Relaxed structures: ZrTiO4

Shear strain was applied to ZrTiO4 between [100] and [001]. The strain is the decrease of the right angle between them, in hundredths of a radian. Indices refer to the conventional cell of the ordered crystal (Cmmm). On the tetragonal axes of the simpler crystal in which Ti and Zr aren't told apart, [001] is of the type <001> and [100] is of the type <110>. Only the atoms relaxed in the strained cells.

ZrTiO4 (Cmmm), +0.75% shear strain between [100] and [001], relaxed in PBE:
{"group": "C2/m", "cell": {"a": 6.704, "b": 6.776, "c": 3.13, "beta": 90.43}, "sites": [["O", "4g", 0, 0.1858, 0], ["O", "4i", 0.2053, 0.5, 0.5018], ["Ti", "2c", 0, 0, 0.5], ["Zr", "2b", 0, 0.5, 0]]}

ZrTiO4 (Cmmm), +1.5% shear strain between [100] and [001], relaxed in PBE:
{"group": "C2/m", "cell": {"a": 6.704, "b": 6.776, "c": 3.13, "beta": 90.86}, "sites": [["O", "4g", 0, 0.1858, 0], ["O", "4i", 0.2053, 0.5, 0.5036], ["Ti", "2c", 0, 0, 0.5], ["Zr", "2b", 0, 0.5, 0]]}

ZrTiO4 (Cmmm), +2.25% shear strain between [100] and [001], relaxed in PBE:
{"group": "C2/m", "cell": {"a": 6.705, "b": 6.776, "c": 3.13, "beta": 91.29}, "sites": [["O", "4g", 0, 0.1858, 0], ["O", "4i", 0.2053, 0.5, 0.5053], ["Ti", "2c", 0, 0, 0.5], ["Zr", "2b", 0, 0.5, 0]]}
